Relaxed structures: GaAl2BN4

In GaAl2BN4, every Al atom was replaced by Sc, Y or In. Each began in the structure of GaAl2BN4, and the atoms and the lattice relaxed within its symmetry.

GaAl2BN4 (Pm), unstable to distortion according to a learned potential, relaxed in LDA (CP2K):
{"group": "Pm", "cell": {"a": 4.826, "b": 2.97, "c": 5.166, "beta": 90.14}, "sites": [["Al", "1a", 0.5028, 0, 0.6719], ["Al", "1b", 0.0012, 0.5, 0.8432], ["B", "1b", 0.5098, 0.5, 0.1547], ["Ga", "1a", 0.9997, 0, 0.3229], ["N", "1a", 0.4023, 0, 0.3075], ["N", "1a", 0.8866, 0, 0.672], ["N", "1b", 0.3881, 0.5, 0.8692], ["N", "1b", 0.8296, 0.5, 0.1586]]}

GaSc2BN4 (Pm), unstable to distortion according to a learned potential, relaxed in PBE (VASP):
{"group": "Pm", "cell": {"a": 4.642, "b": 3.082, "c": 5.971, "beta": 91.97}, "sites": [["B", "1b", 0.4722, 0.5, 0.1264], ["Ga", "1a", 0.9464, 0, 0.343], ["N", "1a", 0.0633, 0, 0.6525], ["N", "1a", 0.2465, 0, 0.1329], ["N", "1b", 0.5694, 0.5, 0.885], ["N", "1b", 0.6679, 0.5, 0.3332], ["Sc", "1a", 0.5177, 0, 0.6388], ["Sc", "1b", 0.0366, 0.5, 0.8882]]}

GaSc2BN4 (Pm), unstable to distortion according to a learned potential, relaxed in LDA (CP2K):
{"group": "Pm", "cell": {"a": 4.55, "b": 3.012, "c": 5.89, "beta": 91.75}, "sites": [["B", "1b", 0.4685, 0.5, 0.1267], ["Ga", "1a", 0.9474, 0, 0.3436], ["N", "1a", 0.0625, 0, 0.6537], ["N", "1a", 0.2498, 0, 0.1328], ["N", "1b", 0.5691, 0.5, 0.883], ["N", "1b", 0.6683, 0.5, 0.3348], ["Sc", "1a", 0.5194, 0, 0.6363], ["Sc", "1b", 0.0351, 0.5, 0.8891]]}

GaY2BN4 (Pm), unstable to distortion according to a learned potential, relaxed in PBE (VASP):
{"group": "Pm", "cell": {"a": 4.968, "b": 3.368, "c": 5.866, "beta": 93.19}, "sites": [["B", "1b", 0.5074, 0.5, 0.1136], ["Ga", "1a", 0.9554, 0, 0.3492], ["N", "1a", 0.0291, 0, 0.6673], ["N", "1a", 0.271, 0, 0.1768], ["N", "1b", 0.5318, 0.5, 0.8702], ["N", "1b", 0.7142, 0.5, 0.3022], ["Y", "1a", 0.4885, 0, 0.6033], ["Y", "1b", 0.0226, 0.5, 0.9174]]}

GaY2BN4 (Pm), unstable to distortion according to a learned potential, relaxed in LDA (CP2K):
{"group": "Pm", "cell": {"a": 4.839, "b": 3.246, "c": 5.818, "beta": 92.23}, "sites": [["B", "1b", 0.4942, 0.5, 0.1184], ["Ga", "1a", 0.9585, 0, 0.3482], ["N", "1a", 0.0268, 0, 0.6662], ["N", "1a", 0.2842, 0, 0.1769], ["N", "1b", 0.5298, 0.5, 0.8702], ["N", "1b", 0.7198, 0.5, 0.2989], ["Y", "1a", 0.4925, 0, 0.6041], ["Y", "1b", 0.0141, 0.5, 0.9172]]}

GaIn2BN4 (Pm), unstable to distortion according to a learned potential, relaxed in PBE (VASP):
{"group": "Pm", "cell": {"a": 5.158, "b": 3.254, "c": 5.751, "beta": 90.98}, "sites": [["B", "1b", 0.5133, 0.5, 0.1472], ["Ga", "1a", 0.9899, 0, 0.3221], ["In", "1a", 0.4945, 0, 0.6518], ["In", "1b", 0.0028, 0.5, 0.8634], ["N", "1a", 0.3796, 0, 0.2798], ["N", "1a", 0.9126, 0, 0.6454], ["N", "1b", 0.4163, 0.5, 0.8977], ["N", "1b", 0.811, 0.5, 0.1927]]}

GaIn2BN4 (Pm), unstable to distortion according to a learned potential, relaxed in LDA (CP2K):
{"group": "Pm", "cell": {"a": 5.088, "b": 3.177, "c": 5.678, "beta": 90.65}, "sites": [["B", "1b", 0.5105, 0.5, 0.1509], ["Ga", "1a", 0.9916, 0, 0.3205], ["In", "1a", 0.4949, 0, 0.6514], ["In", "1b", 0.0026, 0.5, 0.8637], ["N", "1a", 0.3812, 0, 0.2797], ["N", "1a", 0.9119, 0, 0.6432], ["N", "1b", 0.4153, 0.5, 0.8981], ["N", "1b", 0.8119, 0.5, 0.1925]]}

GaSc2BN4 (Pm), held on the lattice of GaAl2BN4, relaxed in PBE (VASP):
{"group": "Pm", "cell": {"a": 4.89, "b": 3.023, "c": 5.241, "beta": 90.28}, "sites": [["B", "1b", 0.475, 0.5, 0.1154], ["Ga", "1a", 0.9515, 0, 0.3544], ["N", "1a", 0.0655, 0, 0.6834], ["N", "1a", 0.2894, 0, 0.1768], ["N", "1b", 0.5585, 0.5, 0.8493], ["N", "1b", 0.7072, 0.5, 0.3087], ["Sc", "1a", 0.479, 0, 0.5989], ["Sc", "1b", 0.9939, 0.5, 0.9133]]}

GaSc2BN4 (Pm), held on the lattice of GaAl2BN4, relaxed in LDA (CP2K):
{"group": "Pm", "cell": {"a": 4.826, "b": 2.97, "c": 5.166, "beta": 90.14}, "sites": [["B", "1b", 0.4721, 0.5, 0.1153], ["Ga", "1a", 0.9511, 0, 0.355], ["N", "1a", 0.068, 0, 0.6848], ["N", "1a", 0.2895, 0, 0.1755], ["N", "1b", 0.5608, 0.5, 0.8477], ["N", "1b", 0.7064, 0.5, 0.3098], ["Sc", "1a", 0.4799, 0, 0.5968], ["Sc", "1b", 0.9923, 0.5, 0.9151]]}
